Relaxed structures: Hf4Ti3CN6

The amount of Sn in Hf4Ti3CN6 was varied, by putting it in place of one Ti atom (site 1 of 3) in cells of 56 and 28 atoms. In each cell the atoms and the lattice relaxed.

Sn substituting for Ti (site 1 of 3) in Hf4Ti3CN6 (R3m), 8.33% Sn, relaxed in r2SCAN:
{"group": "R3m", "cell": {"a": 6.328, "c": 53.342}, "sites": [["C", "3a", 0, 0, 0.216], ["C", "9b", 0.1668, 0.3336, 0.5494], ["Hf", "3a", 0, 0, 0.1407], ["Hf", "3a", 0, 0, 0.2859], ["Hf", "3a", 0, 0, 0.7149], ["Hf", "3a", 0, 0, 0.8587], ["Hf", "9b", 0.0075, 0.5037, 0.2856], ["Hf", "9b", 0.1668, 0.3335, 0.1919], ["Hf", "9b", 0.167, 0.3339, 0.474], ["Hf", "9b", 0.1695, 0.3391, 0.0484], ["N", "3a", 0, 0, 0.0717], ["N", "3a", 0, 0, 0.3569], ["N", "3a", 0, 0, 0.4987], ["N", "3a", 0, 0, 0.6433], ["N", "3a", 0, 0, 0.7841], ["N", "3a", 0, 0, 0.9295], ["N", "9b", 0.0004, 0.5002, 0.6439], ["N", "9b", 0.001, 0.5005, 0.784], ["N", "9b", 0.0045, 0.5022, 0.9291], ["N", "9b", 0.167, 0.3339, 0.832], ["N", "9b", 0.1676, 0.3351, 0.405], ["N", "9b", 0.1682, 0.3365, 0.6903], ["Sn", "3a", 0, 0, 0.0001], ["Ti", "3a", 0, 0, 0.4279], ["Ti", "3a", 0, 0, 0.5716], ["Ti", "9b", 0.0048, 0.5024, 0.428], ["Ti", "9b", 0.1676, 0.3351, 0.9047], ["Ti", "9b", 0.1765, 0.353, 0.3337]]}

Sn substituting for Ti (site 1 of 3) in Hf4Ti3CN6 (R3m), 8.33% Sn, relaxed in PBEsol:
{"group": "R3m", "cell": {"a": 6.286, "c": 53.008}, "sites": [["C", "3a", 0, 0, 0.2162], ["C", "9b", 0.1668, 0.3336, 0.5495], ["Hf", "3a", 0, 0, 0.1408], ["Hf", "3a", 0, 0, 0.2855], ["Hf", "3a", 0, 0, 0.7151], ["Hf", "3a", 0, 0, 0.8586], ["Hf", "9b", 0.0062, 0.5031, 0.2856], ["Hf", "9b", 0.1667, 0.3334, 0.4741], ["Hf", "9b", 0.1668, 0.3335, 0.1918], ["Hf", "9b", 0.1695, 0.339, 0.0484], ["N", "3a", 0, 0, 0.0719], ["N", "3a", 0, 0, 0.3565], ["N", "3a", 0, 0, 0.4989], ["N", "3a", 0, 0, 0.6439], ["N", "3a", 0, 0, 0.7838], ["N", "3a", 0, 0, 0.9291], ["N", "9b", 0.0008, 0.5004, 0.7837], ["N", "9b", 0.0013, 0.5007, 0.3568], ["N", "9b", 0.002, 0.501, 0.9287], ["N", "9b", 0.1668, 0.3335, 0.8322], ["N", "9b", 0.1676, 0.3353, 0.4054], ["N", "9b", 0.1681, 0.3362, 0.9772], ["Sn", "3a", 0, 0, 0.0002], ["Ti", "3a", 0, 0, 0.4277], ["Ti", "3a", 0, 0, 0.5718], ["Ti", "9b", 0.0019, 0.501, 0.428], ["Ti", "9b", 0.1672, 0.3345, 0.905], ["Ti", "9b", 0.1699, 0.3399, 0.3336]]}

Sn substituting for Ti (site 1 of 3) in Hf4Ti3CN6 (R3m), 16.7% Sn, relaxed in r2SCAN:
28
Lattice="1.5821 2.7403 0 -1.5816 2.74 -0.0668 2.3681 -1.3672 37.4112" pbc="T T T"
Sn 0.802 1.425 0.025
N 0.753 1.454 2.339
Hf 0.731 3.293 3.33
N -0.88 2.397 4.696
Ti 0.675 1.499 6.007
C 0.65 3.34 7.169
Hf -0.96 2.443 8.443
N 0.592 1.547 9.901
Hf 0.564 3.39 11.194
N 2.12 2.492 12.489
Ti 0.512 1.593 13.658
N 0.486 3.435 14.872
Hf 2.041 2.537 16.194
N 0.432 1.639 17.438
Ti 1.988 0.741 18.694
N 1.963 2.582 19.897
Hf 0.354 1.684 21.144
N 1.909 0.787 22.442
Ti 1.882 2.629 23.73
C 0.275 1.73 24.882
Hf 1.829 0.832 26.213
N 1.8 2.676 27.603
Hf 3.354 1.779 28.978
N 1.745 0.881 30.213
Ti 1.72 2.722 31.372
N 3.277 1.824 32.632
Hf 1.665 0.928 34.029
N 1.644 2.766 34.999

Sn substituting for Ti (site 1 of 3) in Hf4Ti3CN6 (R3m), 16.7% Sn, relaxed in PBEsol:
28
Lattice="1.5717 2.7223 0 -1.571 2.7219 -0.0666 2.3558 -1.3601 37.1272" pbc="T T T"
Sn 0.799 1.415 0.014
N 0.75 1.443 2.286
Hf 0.728 3.271 3.304
N -0.872 2.38 4.648
Ti 0.672 1.488 5.943
C 0.648 3.317 7.093
Hf -0.951 2.425 8.374
N 0.59 1.535 9.81
Hf 0.563 3.366 11.098
N 2.107 2.474 12.403
Ti 0.511 1.581 13.556
N 0.486 3.411 14.744
Hf 2.03 2.519 16.069
N 0.431 1.627 17.32
Ti 1.977 0.735 18.557
N 1.952 2.564 19.734
Hf 0.353 1.672 20.987
N 1.898 0.78 22.295
Ti 1.871 2.611 23.542
C 0.275 1.718 24.691
Hf 1.819 0.826 26.028
N 1.789 2.658 27.396
Hf 3.333 1.767 28.766
N 1.734 0.875 30.007
Ti 1.71 2.704 31.148
N 3.256 1.811 32.399
Hf 1.655 0.921 33.766
N 1.633 2.748 34.77
